Relaxed structures: Bi3PS3

In Bi3PS3, one S atom in 12 (site 2 of 3) was replaced by Cl, As or Sb. All runs used one cell of 28 atoms, in which the atoms and the lattice relaxed.

Bi3PS3 (P21/m), relaxed in SOGGA (VASP):
{"group": "P2_1/m", "cell": {"a": 7.907, "b": 4.057, "c": 11.19, "beta": 100.04}, "sites": [["Bi", "2e", 0.0891, 0.75, 0.3599], ["Bi", "2e", 0.2253, 0.75, 0.9051], ["Bi", "2e", 0.409, 0.25, 0.6429], ["P", "2e", 0.1616, 0.75, 0.6447], ["S", "2e", 0.0265, 0.75, 0.1239], ["S", "2e", 0.3411, 0.25, 0.3739], ["S", "2e", 0.4599, 0.25, 0.8794]]}

Bi3PS3 (P21/m), relaxed in optB88-vdW (VASP):
{"group": "P2_1/m", "cell": {"a": 8.089, "b": 4.122, "c": 11.487, "beta": 99.92}, "sites": [["Bi", "2e", 0.0918, 0.75, 0.3562], ["Bi", "2e", 0.2278, 0.75, 0.9014], ["Bi", "2e", 0.4066, 0.25, 0.6432], ["P", "2e", 0.1654, 0.75, 0.6478], ["S", "2e", 0.0263, 0.75, 0.1259], ["S", "2e", 0.3369, 0.25, 0.3748], ["S", "2e", 0.4605, 0.25, 0.8769]]}

Bi3PS3 (P21/m), relaxed in r2SCAN+SOC (our DFT code):
{"group": "P2_1/m", "cell": {"a": 8.387, "b": 4.079, "c": 11.634, "beta": 98.39}, "sites": [["Bi", "2e", 0.0901, 0.75, 0.3533], ["Bi", "2e", 0.232, 0.75, 0.8939], ["Bi", "2e", 0.4066, 0.25, 0.6489], ["P", "2e", 0.1916, 0.75, 0.6573], ["S", "2e", 0.0155, 0.75, 0.1338], ["S", "2e", 0.3035, 0.25, 0.373], ["S", "2e", 0.4576, 0.25, 0.8748]]}

Bi3PS3 (P21/m), relaxed in HSE06 (our DFT code):
{"group": "P2_1/m", "cell": {"a": 8.318, "b": 4.059, "c": 11.617, "beta": 99.43}, "sites": [["Bi", "2e", 0.0963, 0.75, 0.3539], ["Bi", "2e", 0.2277, 0.75, 0.8929], ["Bi", "2e", 0.4005, 0.25, 0.6507], ["P", "2e", 0.1827, 0.75, 0.6548], ["S", "2e", 0.0183, 0.75, 0.1337], ["S", "2e", 0.3121, 0.25, 0.3763], ["S", "2e", 0.4528, 0.25, 0.8761]]}

Bi3PS3 (P21/m), relaxed in LDA (CP2K):
{"group": "P2_1/m", "cell": {"a": 7.935, "b": 4.052, "c": 11.223, "beta": 99.99}, "sites": [["Bi", "2e", 0.0896, 0.75, 0.3579], ["Bi", "2e", 0.2268, 0.75, 0.9024], ["Bi", "2e", 0.4081, 0.25, 0.6424], ["P", "2e", 0.1627, 0.75, 0.6453], ["S", "2e", 0.0263, 0.75, 0.1242], ["S", "2e", 0.3401, 0.25, 0.3752], ["S", "2e", 0.4609, 0.25, 0.8783]]}

Cl substituting for S (site 2 of 3) in Bi3PS3 (P21/m), 1 in 12, relaxed in r2SCAN (our DFT code):
28
Lattice="0 -8.3325 0 8.0317 -4.1663 -0.3329 -1.3381 -4.1663 11.4266" pbc="T T T"
Bi 6.157 -11.363 0.956
Bi 6.157 -7.385 0.956
S 4.211 -9.374 1.226
Cl 4.088 -5.208 1.239
S -0.027 -5.208 1.498
S 0.012 -1.042 1.458
P 6.141 -11.462 3.73
P 6.141 -7.287 3.73
Bi 4.291 -9.374 3.861
Bi 0.254 -9.374 4.012
Bi 4.323 -5.208 4.075
S 2.072 -7.269 4.154
Bi 0.284 -5.208 4.191
S 2.072 -3.146 4.154
S 4.556 -13.54 6.818
S 4.558 -9.374 6.912
Bi 6.475 -11.418 7.072
Bi 6.475 -7.33 7.072
Bi 2.408 -11.429 7.211
Bi 2.408 -7.319 7.211
P 0.504 -9.374 7.337
P 0.509 -5.208 7.325
S 6.674 -15.596 9.623
S 6.674 -11.485 9.623
S 2.507 -11.485 9.82
S 2.507 -7.263 9.82
Bi 0.568 -9.374 10.08
Bi 0.71 -5.208 10.147

Cl substituting for S (site 2 of 3) in Bi3PS3 (P21/m), 1 in 12, relaxed in PBEsol (our DFT code):
28
Lattice="0 -8.2984 0 7.8527 -4.1492 -0.3497 -1.3435 -4.1492 11.153" pbc="T T T"
Bi 6.041 -11.321 0.788
Bi 6.041 -7.351 0.788
S 4.103 -9.336 1.126
Cl 4.007 -5.187 1.181
S 0.01 -5.187 1.385
S 0.03 -1.037 1.352
P 6.055 -11.413 3.651
P 6.055 -7.258 3.651
Bi 4.15 -9.336 3.769
Bi 0.214 -9.336 3.954
S 2.11 -7.246 4.043
Bi 4.176 -5.187 3.974
S 2.11 -3.127 4.043
Bi 0.226 -5.187 4.119
S 4.371 -13.485 6.713
S 4.362 -9.336 6.735
Bi 6.302 -11.374 6.816
Bi 6.302 -7.297 6.816
Bi 2.343 -11.385 7.022
Bi 2.343 -7.286 7.022
P 0.416 -9.336 7.114
P 0.439 -5.187 7.124
S 6.473 -15.559 9.417
S 6.473 -11.411 9.417
S 2.426 -11.416 9.643
S 2.426 -7.256 9.643
Bi 0.5 -9.336 9.905
Bi 0.625 -5.187 10.037

Cl substituting for S (site 2 of 3) in Bi3PS3 (P21/m), 1 in 12, relaxed in SOGGA (VASP):
28
Lattice="0 -8.2664 0 7.795 -4.1332 -0.3396 -1.3229 -4.1332 11.0715" pbc="T T T"
Bi 6.006 -11.278 0.773
Bi 6.006 -7.321 0.773
S 4.073 -9.3 1.121
Cl 3.978 -5.167 1.182
S 0.04 -1.033 1.333
S 0.026 -5.167 1.363
P 6.022 -11.369 3.642
P 6.022 -7.23 3.642
Bi 4.114 -9.3 3.755
Bi 0.207 -9.3 3.939
S 2.113 -7.218 4.004
Bi 4.137 -5.167 3.959
S 2.113 -3.115 4.004
Bi 0.217 -5.167 4.095
S 4.341 -13.433 6.693
S 4.333 -9.3 6.705
Bi 6.265 -11.332 6.752
Bi 6.265 -7.267 6.752
Bi 2.337 -11.342 6.971
P 0.415 -9.3 7.049
Bi 2.337 -7.258 6.971
P 0.443 -5.167 7.068
S 6.424 -15.501 9.359
S 6.424 -11.365 9.359
S 2.42 -11.369 9.584
S 2.42 -7.23 9.584
Bi 0.497 -9.3 9.839
Bi 0.613 -5.167 9.976

Cl substituting for S (site 2 of 3) in Bi3PS3 (P21/m), 1 in 12, relaxed in r2SCAN+SOC (our DFT code):
28
Lattice="0 -8.2832 0 8.186 -4.1416 -0.3164 -1.335 -4.1416 11.552" pbc="T T T"
Bi 6.254 -11.306 1.01
Bi 6.254 -7.331 1.01
S 4.295 -9.319 1.261
Cl 4.15 -5.177 1.266
S -0.066 -5.177 1.541
S -0.005 -1.035 1.518
P 6.216 -11.392 3.752
P 6.216 -7.245 3.752
Bi 4.38 -9.319 3.88
Bi 0.276 -9.319 4.057
Bi 4.438 -5.177 4.108
S 2.06 -7.234 4.193
Bi 0.315 -5.177 4.213
S 2.06 -3.12 4.193
S 4.754 -13.46 6.873
S 4.761 -9.319 7.015
Bi 6.614 -11.343 7.166
Bi 6.614 -7.294 7.166
Bi 2.465 -11.365 7.342
Bi 2.465 -7.273 7.342
P 0.606 -9.319 7.471
P 0.606 -5.177 7.458
S 6.838 -15.493 9.703
S 6.838 -11.427 9.703
S 2.576 -11.426 9.938
S 2.576 -7.211 9.938
Bi 0.606 -9.319 10.193
Bi 0.75 -5.177 10.237

Cl substituting for S (site 2 of 3) in Bi3PS3 (P21/m), 1 in 12, relaxed in HSE06 (our DFT code):
28
Lattice="0 -8.3045 0 8.1457 -4.1522 -0.3281 -1.3485 -4.1522 11.4676" pbc="T T T"
Bi 6.255 -11.324 1.01
Bi 6.255 -7.361 1.01
S 4.326 -9.343 1.235
Cl 4.211 -5.19 1.227
S -0.006 -1.038 1.525
S -0.047 -5.19 1.551
P 6.182 -11.419 3.742
P 6.182 -7.266 3.742
Bi 4.392 -9.343 3.846
Bi 0.283 -9.343 4.052
Bi 4.435 -5.19 4.061
S 2.02 -7.246 4.207
Bi 0.321 -5.19 4.218
S 2.02 -3.135 4.207
S 4.741 -13.495 6.782
S 4.751 -9.343 6.913
Bi 6.551 -11.375 7.065
Bi 6.551 -7.31 7.065
Bi 2.403 -11.399 7.289
Bi 2.403 -7.286 7.289
P 0.591 -9.343 7.378
P 0.586 -5.19 7.364
S 6.775 -15.52 9.593
S 6.775 -11.47 9.593
S 2.483 -11.468 9.875
S 2.483 -7.217 9.875
Bi 0.535 -9.343 10.09
Bi 0.704 -5.19 10.147

Cl substituting for S (site 2 of 3) in Bi3PS3 (P21/m), 1 in 12, relaxed in LDA (CP2K):
28
Lattice="0 -8.2435 0 7.8429 -4.1218 -0.3463 -1.3389 -4.1218 11.1067" pbc="T T T"
Bi 6.023 -11.251 0.799
Bi 6.023 -7.297 0.799
S 4.092 -9.274 1.127
Cl 3.98 -5.152 1.172
S 0.037 -1.03 1.345
S 0.009 -5.152 1.376
P 6.043 -11.338 3.64
P 6.043 -7.209 3.64
Bi 4.153 -9.274 3.761
Bi 0.223 -9.274 3.933
S 2.102 -7.198 4.021
Bi 4.181 -5.152 3.961
S 2.102 -3.107 4.021
Bi 0.235 -5.152 4.097
S 4.369 -13.396 6.687
S 4.36 -9.274 6.707
Bi 6.294 -11.3 6.801
Bi 6.294 -7.248 6.801
Bi 2.337 -11.31 6.987
Bi 2.337 -7.238 6.987
P 0.42 -9.274 7.088
P 0.441 -5.152 7.089
S 6.468 -15.457 9.384
S 6.468 -11.334 9.384
S 2.439 -11.338 9.598
S 2.439 -7.21 9.598
Bi 0.514 -9.274 9.865
Bi 0.633 -5.152 9.981

As substituting for S (site 2 of 3) in Bi3PS3 (P21/m), 1 in 12, relaxed in r2SCAN (our DFT code):
28
Lattice="0 -8.1239 0 8.1901 -4.0619 -0.3478 -1.3801 -4.0619 11.575" pbc="T T T"
Bi 6.115 -11.194 0.961
Bi 6.115 -7.085 0.961
As 4.105 -5.077 1.201
S 4.255 -9.139 1.36
S 0.114 -5.077 1.447
S -0.008 -1.015 1.427
P 6.437 -11.176 3.721
P 6.437 -7.103 3.721
Bi 0.159 -5.077 3.939
Bi 4.246 -5.077 3.89
Bi 0.144 -9.139 3.968
Bi 4.276 -9.139 3.974
S 2.408 -7.132 4.313
S 2.408 -3.023 4.313
S 4.698 -9.139 7.008
S 4.699 -13.201 7.094
Bi 6.522 -11.185 7.144
Bi 6.522 -7.094 7.144
Bi 2.407 -11.17 7.381
P 0.557 -9.139 7.44
Bi 2.407 -7.109 7.381
P 0.56 -5.077 7.493
S 6.775 -15.26 9.679
S 6.775 -11.143 9.679
S 2.512 -11.149 9.991
S 2.512 -7.129 9.991
Bi 0.613 -9.139 10.291
Bi 0.57 -5.077 10.269

As substituting for S (site 2 of 3) in Bi3PS3 (P21/m), 1 in 12, relaxed in PBEsol (our DFT code):
28
Lattice="0 -8.1233 0 7.9669 -4.0616 -0.3276 -1.3303 -4.0616 11.1904" pbc="T T T"
Bi 6.068 -11.183 0.838
Bi 6.068 -7.094 0.838
As 4.041 -5.077 1.06
S 4.195 -9.139 1.186
S 0.165 -5.077 1.425
S 0.076 -1.015 1.388
P 6.254 -11.177 3.682
P 6.254 -7.101 3.682
Bi 4.262 -9.139 3.807
Bi 4.248 -5.077 3.773
Bi 0.261 -9.139 3.999
Bi 0.261 -5.077 3.98
S 2.284 -7.118 4.117
S 2.284 -3.036 4.117
S 4.43 -13.2 6.843
S 4.436 -9.139 6.762
Bi 6.372 -11.175 6.856
Bi 6.372 -7.102 6.856
Bi 2.368 -11.17 7.076
P 0.427 -9.139 7.115
Bi 2.368 -7.108 7.076
P 0.44 -5.077 7.206
S 6.533 -15.273 9.448
S 6.533 -11.128 9.448
S 2.428 -11.128 9.7
S 2.428 -7.149 9.7
Bi 0.511 -9.139 10.044
Bi 0.542 -5.077 10.058

As substituting for S (site 2 of 3) in Bi3PS3 (P21/m), 1 in 12, relaxed in SOGGA (VASP):
28
Lattice="0 -8.084 0 7.9279 -4.042 -0.3357 -1.3389 -4.042 11.1039" pbc="T T T"
Bi 6.037 -11.13 0.814
Bi 6.037 -7.059 0.814
As 4.007 -5.053 1.042
S 4.163 -9.095 1.162
S 0.156 -5.053 1.409
S 0.071 -1.011 1.374
P 6.218 -11.121 3.659
P 6.218 -7.068 3.659
Bi 4.238 -5.053 3.746
Bi 4.242 -9.095 3.773
Bi 0.263 -9.095 3.989
Bi 0.266 -5.053 3.968
S 2.263 -7.082 4.065
S 2.263 -3.023 4.065
S 4.382 -9.095 6.72
S 4.378 -13.137 6.8
Bi 6.353 -11.119 6.774
Bi 6.353 -7.07 6.774
Bi 2.367 -11.116 7.011
P 0.402 -9.095 7.044
Bi 2.367 -7.073 7.011
P 0.416 -5.053 7.134
S 6.484 -15.202 9.371
S 6.484 -11.071 9.371
S 2.408 -11.069 9.624
S 2.408 -7.12 9.624
Bi 0.48 -9.095 9.973
Bi 0.522 -5.053 9.987

As substituting for S (site 2 of 3) in Bi3PS3 (P21/m), 1 in 12, relaxed in r2SCAN+SOC (our DFT code):
28
Lattice="0 -8.1175 0 8.3227 -4.0588 -0.3024 -1.3343 -4.0588 11.6707" pbc="T T T"
Bi 6.186 -11.184 1.014
Bi 6.186 -7.081 1.014
As 4.185 -5.073 1.289
S 4.31 -9.132 1.445
S 0.108 -5.073 1.442
S -0.043 -1.015 1.39
P 6.553 -11.165 3.745
P 6.553 -7.1 3.745
Bi 0.086 -9.132 3.914
Bi 0.108 -5.073 3.922
Bi 4.266 -5.073 3.987
Bi 4.286 -9.132 4.05
S 2.472 -11.131 4.382
S 2.472 -7.134 4.382
S 4.899 -9.132 7.128
S 4.906 -13.191 7.229
Bi 6.684 -11.171 7.239
Bi 6.684 -7.093 7.239
Bi 2.522 -11.16 7.505
Bi 2.522 -7.105 7.505
P 0.693 -9.132 7.555
P 0.698 -5.073 7.596
S 6.975 -15.251 9.76
S 6.975 -11.131 9.76
S 2.609 -11.135 10.119
S 2.609 -7.13 10.119
Bi 0.677 -9.132 10.34
Bi 0.658 -5.073 10.34

As substituting for S (site 2 of 3) in Bi3PS3 (P21/m), 1 in 12, relaxed in HSE06 (our DFT code):
28
Lattice="0 -8.0774 0 8.2702 -4.0387 -0.3381 -1.3783 -4.0387 11.6103" pbc="T T T"
Bi 6.123 -11.133 0.997
Bi 6.123 -7.042 0.997
As 4.126 -5.048 1.256
S 4.29 -9.087 1.421
S 0.055 -5.048 1.426
S -0.079 -1.01 1.382
P 6.516 -11.114 3.716
P 6.516 -7.06 3.716
Bi 0.087 -9.087 3.894
Bi 0.107 -5.048 3.894
Bi 4.235 -5.048 3.941
Bi 4.273 -9.087 4.017
S 2.475 -11.085 4.358
S 2.475 -7.089 4.358
S 4.841 -9.087 7.037
S 4.842 -13.126 7.134
Bi 6.62 -11.119 7.153
Bi 6.62 -7.055 7.153
Bi 2.465 -11.105 7.468
P 0.641 -9.087 7.495
Bi 2.465 -7.069 7.468
P 0.642 -5.048 7.529
S 6.887 -15.176 9.667
S 6.887 -11.076 9.667
S 2.528 -11.078 10.06
S 2.528 -7.097 10.06
Bi 0.623 -9.087 10.287
Bi 0.576 -5.048 10.263

As substituting for S (site 2 of 3) in Bi3PS3 (P21/m), 1 in 12, relaxed in LDA (CP2K):
28
Lattice="0 -8.0786 0 7.9652 -4.0393 -0.3303 -1.3362 -4.0393 11.1353" pbc="T T T"
Bi 6.034 -11.127 0.845
Bi 6.034 -7.05 0.845
As 4.036 -5.049 1.068
S 4.166 -9.088 1.195
S 0.152 -5.049 1.405
S 0.062 -1.01 1.378
P 6.255 -11.113 3.663
P 6.255 -7.064 3.663
Bi 4.261 -9.088 3.806
Bi 4.256 -5.049 3.752
Bi 0.266 -5.049 3.934
Bi 0.261 -9.088 3.969
S 2.286 -7.082 4.101
S 2.286 -3.016 4.101
S 4.443 -9.088 6.742
S 4.438 -13.128 6.802
Bi 6.366 -11.113 6.82
Bi 6.366 -7.063 6.82
Bi 2.362 -11.11 7.034
Bi 2.362 -7.067 7.034
P 0.436 -9.088 7.073
P 0.448 -5.049 7.167
S 6.528 -15.181 9.398
S 6.528 -11.074 9.398
S 2.433 -11.076 9.65
S 2.433 -7.101 9.65
Bi 0.512 -9.088 9.968
Bi 0.545 -5.049 9.99

Sb substituting for S (site 2 of 3) in Bi3PS3 (P21/m), 1 in 12, relaxed in r2SCAN (our DFT code) (doubtful: the cells may differ in a second way, such as a distortion that only some of them made, so their differences needn't come from the stated change):
28
Lattice="0 -8.128 0 8.2783 -4.064 0.2441 -0.5456 -4.064 11.5623" pbc="T T T"
Sb 4.679 -5.08 1.24
Bi 6.939 -11.175 1.418
Bi 6.939 -7.113 1.418
S 5.076 -9.144 1.63
S 0.818 -5.08 1.624
S 0.637 -1.016 1.6
Bi 0.639 -9.144 4.202
Bi 0.651 -5.08 4.21
Bi 4.79 -5.08 4.188
Bi 4.831 -9.144 4.266
S 2.998 -11.155 4.487
S 2.998 -7.133 4.487
P 7.072 -11.176 4.624
P 7.072 -7.112 4.624
S 5.069 -9.144 7.335
S 5.075 -13.208 7.442
Bi 6.848 -11.191 7.45
P 0.849 -9.144 7.435
Bi 6.848 -7.097 7.45
P 0.849 -5.08 7.442
Bi 2.714 -11.182 7.554
Bi 2.714 -7.106 7.554
S 2.714 -11.178 10.181
Bi 0.779 -9.144 10.247
S 2.714 -7.11 10.181
Bi 0.824 -5.08 10.248
S 7.061 -15.226 10.375
S 7.061 -11.19 10.375

Sb substituting for S (site 2 of 3) in Bi3PS3 (P21/m), 1 in 12, relaxed in PBEsol (our DFT code) (doubtful: the cells may differ in a second way, such as a distortion that only some of them made, so their differences needn't come from the stated change):
28
Lattice="0 -8.0826 0 8.0142 -4.0413 0.1256 -0.6873 -4.0413 11.3454" pbc="T T T"
Sb 4.412 -5.052 1.086
Bi 6.677 -11.104 1.377
Bi 6.677 -7.082 1.377
S 4.819 -9.093 1.496
S 0.835 -5.052 1.522
S 0.633 -1.01 1.528
Bi 4.679 -5.052 4.035
Bi 4.707 -9.093 4.138
Bi 0.688 -9.093 4.171
Bi 0.681 -5.052 4.172
S 2.691 -11.112 4.403
P 6.708 -11.118 4.357
S 2.691 -7.074 4.403
P 6.708 -7.067 4.357
S 4.684 -9.093 7.115
S 4.672 -13.134 7.199
P 0.648 -9.093 7.188
P 0.641 -5.052 7.208
Bi 6.629 -11.128 7.267
Bi 6.629 -7.058 7.267
Bi 2.637 -11.127 7.367
Bi 2.637 -7.059 7.367
S 6.685 -15.17 10.027
S 2.564 -11.086 10.005
S 6.685 -11.098 10.027
Bi 0.625 -9.093 10.05
S 2.564 -7.1 10.005
Bi 0.67 -5.052 10.08

Sb substituting for S (site 2 of 3) in Bi3PS3 (P21/m), 1 in 12, relaxed in SOGGA (VASP) (doubtful: the cells may differ in a second way, such as a distortion that only some of them made, so their differences needn't come from the stated change):
28
Lattice="0 -8.038 0 7.9632 -4.019 0.1354 -0.6683 -4.019 11.283" pbc="T T T"
Sb 4.371 -5.024 1.071
Bi 6.64 -11.045 1.4
Bi 6.64 -7.04 1.4
S 4.784 -9.043 1.495
S 0.864 -5.024 1.497
S 0.656 -1.005 1.506
Bi 4.656 -5.024 4.018
Bi 4.677 -9.043 4.13
Bi 0.69 -9.043 4.163
Bi 0.684 -5.024 4.164
P 6.682 -11.057 4.338
P 6.682 -7.029 4.338
S 2.696 -11.051 4.377
S 2.696 -7.034 4.377
P 0.658 -9.043 7.13
S 4.666 -9.043 7.09
P 0.649 -5.024 7.148
S 4.656 -13.062 7.159
Bi 6.592 -11.067 7.24
Bi 6.592 -7.019 7.24
Bi 2.622 -11.065 7.334
Bi 2.622 -7.02 7.334
S 6.632 -15.087 9.974
S 2.557 -11.024 9.966
S 6.632 -11.036 9.974
Bi 0.617 -9.043 10.002
S 2.557 -7.062 9.966
Bi 0.659 -5.024 10.029

Sb substituting for S (site 2 of 3) in Bi3PS3 (P21/m), 1 in 12, relaxed in optB88-vdW (VASP) (doubtful: the cells may differ in a second way, such as a distortion that only some of them made, so their differences needn't come from the stated change):
28
Lattice="0 -8.1991 0 8.1495 -4.0995 0.1597 -0.6543 -4.0995 11.5396" pbc="T T T"
Sb 4.509 -5.124 1.153
Bi 6.791 -11.256 1.388
Bi 6.791 -7.192 1.388
S 4.895 -9.224 1.539
S 0.878 -5.124 1.568
S 0.652 -1.025 1.558
Bi 4.721 -5.124 4.138
Bi 0.665 -9.224 4.209
Bi 4.752 -9.224 4.218
Bi 0.664 -5.124 4.23
S 2.814 -11.265 4.482
P 6.871 -11.275 4.491
S 2.814 -7.183 4.482
P 6.871 -7.173 4.491
P 0.731 -9.224 7.341
S 4.849 -9.224 7.259
S 4.845 -13.324 7.366
Bi 6.716 -11.289 7.402
Bi 6.716 -7.159 7.402
P 0.727 -5.124 7.362
Bi 2.666 -11.284 7.509
Bi 2.666 -7.164 7.509
S 6.826 -15.374 10.239
S 2.64 -11.262 10.182
S 6.826 -11.273 10.239
Bi 0.671 -9.224 10.215
S 2.64 -7.186 10.182
Bi 0.725 -5.124 10.249

Sb substituting for S (site 2 of 3) in Bi3PS3 (P21/m), 1 in 12, relaxed in r2SCAN+SOC (our DFT code) (doubtful: the cells may differ in a second way, such as a distortion that only some of them made, so their differences needn't come from the stated change):
28
Lattice="0 -8.1344 0 8.3513 -4.0672 0.2604 -0.5294 -4.0672 11.62" pbc="T T T"
Sb 4.75 -5.084 1.216
Bi 7.023 -11.186 1.415
Bi 7.023 -7.116 1.415
S 5.127 -9.151 1.631
S 0.647 -1.017 1.647
S 0.823 -5.084 1.674
Bi 0.631 -9.151 4.231
Bi 0.635 -5.084 4.231
Bi 4.818 -5.084 4.176
Bi 4.84 -9.151 4.26
S 3.038 -11.155 4.482
S 3.038 -7.148 4.482
P 7.147 -11.187 4.678
P 7.147 -7.115 4.678
S 5.143 -9.151 7.393
S 5.153 -13.218 7.48
Bi 6.897 -11.198 7.463
P 0.89 -9.151 7.528
Bi 6.897 -7.105 7.463
P 0.896 -5.084 7.54
Bi 2.746 -11.188 7.614
Bi 2.746 -7.115 7.614
S 2.757 -11.183 10.24
S 2.757 -7.12 10.24
Bi 0.785 -9.151 10.306
Bi 0.866 -5.084 10.312
S 7.144 -15.236 10.458
S 7.144 -11.201 10.458

Sb substituting for S (site 2 of 3) in Bi3PS3 (P21/m), 1 in 12, relaxed in LDA (CP2K) (doubtful: the cells may differ in a second way, such as a distortion that only some of them made, so their differences needn't come from the stated change):
28
Lattice="0 -8.0432 0 7.9969 -4.0216 0.0982 -0.7225 -4.0216 11.2817" pbc="T T T"
Sb 4.395 -5.027 1.071
Bi 6.632 -11.05 1.334
Bi 6.632 -7.047 1.334
S 4.757 -9.049 1.444
S 0.8 -5.027 1.521
S 0.6 -1.005 1.517
Bi 4.616 -5.027 3.995
Bi 0.633 -9.049 4.143
Bi 4.642 -9.049 4.085
Bi 0.628 -5.027 4.148
P 6.694 -11.062 4.306
P 6.694 -7.035 4.306
S 2.701 -11.052 4.381
S 2.701 -7.045 4.381
S 4.713 -9.049 7.042
S 4.707 -13.07 7.117
Bi 6.568 -11.072 7.18
P 0.674 -9.049 7.16
Bi 6.568 -7.025 7.18
P 0.671 -5.027 7.182
Bi 2.584 -11.068 7.329
Bi 2.584 -7.029 7.329
S 6.65 -15.096 9.938
S 6.65 -11.045 9.938
S 2.551 -11.033 9.97
Bi 0.59 -9.049 9.991
S 2.551 -7.064 9.97
Bi 0.657 -5.027 10.027
